Relaxed structures: PtSSe

One point defect at a time was put into PtSSe: S-on-Se antisite; S interstitial; Cu interstitial. The perfect cell has 27 atoms. Its lattice was held, and the atoms relaxed.

A neutral Cu interstitial in PtSSe (P3m1), 27-atom cell, relaxed in PBE+D3(BJ) (VASP):
{"group": "R3m", "cell": {"a": 11.03, "c": 14.123}, "sites": [["Cu", "3a", 0, 0, 0.6099], ["Pt", "3a", 0, 0, 0.1154], ["Pt", "3a", 0, 0, 0.4324], ["Pt", "3a", 0, 0, 0.7912], ["Pt", "18c", 0.0002, 0.3323, 0.4485], ["S", "9b", 0.2202, 0.4404, 0.535], ["S", "9b", 0.2215, 0.1108, 0.1999], ["S", "9b", 0.2217, 0.1108, 0.5263], ["Se", "9b", 0.1049, 0.5524, 0.3597], ["Se", "9b", 0.1052, 0.5526, 0.0157], ["Se", "9b", 0.1108, 0.2216, 0.0215]]}
